Relaxed structures: LiLa2TaO6

In LiLa2TaO6, every La atom was replaced by Al, Sc or Lu. Each began in the structure of LiLa2TaO6, and the atoms and the lattice relaxed within its symmetry.

LiLa2TaO6 (P21/c), relaxed in r2SCAN:
{"group": "P2_1/c", "cell": {"a": 5.625, "b": 5.774, "c": 9.723, "beta": 125.03}, "sites": [["La", "4e", 0.2378, 0.5498, 0.2481], ["Li", "2a", 0, 0, 0], ["O", "4e", 0.1684, 0.6904, 0.954], ["O", "4e", 0.2601, 0.2163, 0.9478], ["O", "4e", 0.354, 0.5313, 0.7602], ["Ta", "2d", 0.5, 0, 0.5]]}

LiAl2TaO6 (Pnnm), unstable to distortion according to a learned potential, relaxed in PBEsol:
{"group": "Pnnm", "cell": {"a": 4.802, "b": 5.002, "c": 8.165}, "sites": [["Al", "4f", 0, 0.5, 0.3039], ["Li", "2a", 0, 0, 0], ["O", "4g", 0.1821, 0.3411, 0.5], ["O", "8h", 0.2403, 0.8271, 0.3283], ["Ta", "2b", 0, 0, 0.5]]}

LiSc2TaO6 (P21/c), relaxed in PBEsol:
{"group": "P2_1/c", "cell": {"a": 5.039, "b": 5.265, "c": 9.442, "beta": 119.53}, "sites": [["Li", "2a", 0, 0, 0], ["O", "4e", 0.1325, 0.7041, 0.9317], ["O", "4e", 0.2061, 0.2133, 0.8938], ["O", "4e", 0.4623, 0.6014, 0.788], ["Sc", "4e", 0.1953, 0.5624, 0.2392], ["Ta", "2d", 0.5, 0, 0.5]]}

LiLu2TaO6 (P21/c), relaxed in PBEsol:
{"group": "P2_1/c", "cell": {"a": 5.231, "b": 5.502, "c": 9.321, "beta": 121.14}, "sites": [["Li", "2a", 0, 0, 0], ["Lu", "4e", 0.2033, 0.5676, 0.2393], ["O", "4e", 0.1414, 0.6952, 0.9403], ["O", "4e", 0.2275, 0.2121, 0.9113], ["O", "4e", 0.4224, 0.5726, 0.7726], ["Ta", "2d", 0.5, 0, 0.5]]}

LiLu2TaO6 (P21/c), held on the lattice of LiLa2TaO6, relaxed in r2SCAN:
{"group": "P2_1/c", "cell": {"a": 5.625, "b": 5.774, "c": 9.723, "beta": 125.03}, "sites": [["Li", "2a", 0, 0, 0], ["Lu", "4e", 0.2156, 0.5466, 0.2211], ["O", "4e", 0.1577, 0.667, 0.9667], ["O", "4e", 0.231, 0.2262, 0.8915], ["O", "4e", 0.4149, 0.6007, 0.7787], ["Ta", "2d", 0.5, 0, 0.5]]}

LiLu2TaO6 (P21/c), held on the lattice of LiLa2TaO6, relaxed in PBEsol:
{"group": "P2_1/c", "cell": {"a": 5.585, "b": 5.758, "c": 9.646, "beta": 124.99}, "sites": [["Li", "2a", 0, 0, 0], ["Lu", "4e", 0.2158, 0.5488, 0.222], ["O", "4e", 0.1556, 0.6678, 0.9656], ["O", "4e", 0.2311, 0.2242, 0.893], ["O", "4e", 0.4128, 0.5976, 0.7761], ["Ta", "2d", 0.5, 0, 0.5]]}
